Crystal record: ZrMoN2 (P31m)

The starting structure is that of TaN (P-62m), with Ta replaced by equal parts of Zr and Mo in one ordered arrangement.

We optimised the atoms and lattice with plane-wave r2SCAN in our DFT code, keeping the symmetry. We then ran the hybrid HSE06 (our DFT code) on the result. For comparison we relaxed it with PBEsol (our DFT code) and the machine-learned potential PET-OMat-S+D3(BJ).

Computing times, on virtual CPUs of a shared AMD EPYC server
Method | k-points | One run
r2SCAN (our DFT code) | 6×6×5 | 44 s on 1 CPU
r2SCAN (VASP) | 6×6×5 | not given
PBEsol (our DFT code) | 6×6×5 | 30 s on 1 CPU
SCAN+rVV10 (VASP) | 6×6×5 | not given
r2SCAN (our DFT code, second run) | 6×6×5 | 29 s on 1 CPU
HSE06 (our DFT code) | 3×3×3 | 57 s on 1 CPU
HISS (our DFT code) | 3×3×3 | 65 s on 1 CPU
PET-OMat-S+D3(BJ) | n/a | under 1 s on 1 CPU
One run is the wall time to compute the 12-atom cell from scratch, at fixed geometry with those k-points, plus any analysis of its bands, orbitals and charges, which differs between methods. Semilocal runs correct the energies, forces and stresses of HSE06 (our DFT code) and HISS (our DFT code) for a coarse k-mesh, and a single run's time leaves them out.

The HSE06 k-mesh is coarse, which can put its gap about 0.1 eV off.

Property | Method and value
Band gap (eV) | r2SCAN gives 0.15, HSE06 gives 0.32, PBEsol gives 0.02
Formation energy (eV/atom) | r2SCAN gives −1.181, PBEsol gives −1.188, PET-OMat-S+D3(BJ) gives −1.143
Volume per atom (Å³) | r2SCAN gives 11.70, PBEsol gives 11.47, PET-OMat-S+D3(BJ) gives 11.53
Bulk modulus (GPa) | PBEsol gives 283, PET-OMat-S+D3(BJ) gives 275
Harmonic-mean electron mass (m_e) | HSE06 gives 0.500
Harmonic-mean hole mass (m_e) | HSE06 gives 0.40
Shear modulus (GPa) | PBEsol gives 156, PET-OMat-S+D3(BJ) gives 138

At 0 K, PBEsol finds no imaginary vibration at the zone centre.

The crystal is trigonal (P31m). Its primitive cell in POSCAR format:
ZrMoN2
1.0
5.2611 0 0
-2.6305 4.5562 0
0 0 5.8583
N Zr Mo
6 3 3
Direct
0.4041 0 0.9846
0.5959 0.5959 0.9846
0 0.4041 0.9846
0.3826 0 0.5128
0.6174 0.6174 0.5128
0 0.3826 0.5128
0 0 0.9993
0.3333 0.6667 0.2542
0.6667 0.3333 0.2542
0 0 0.5006
0.3333 0.6667 0.7498
0.6667 0.3333 0.7498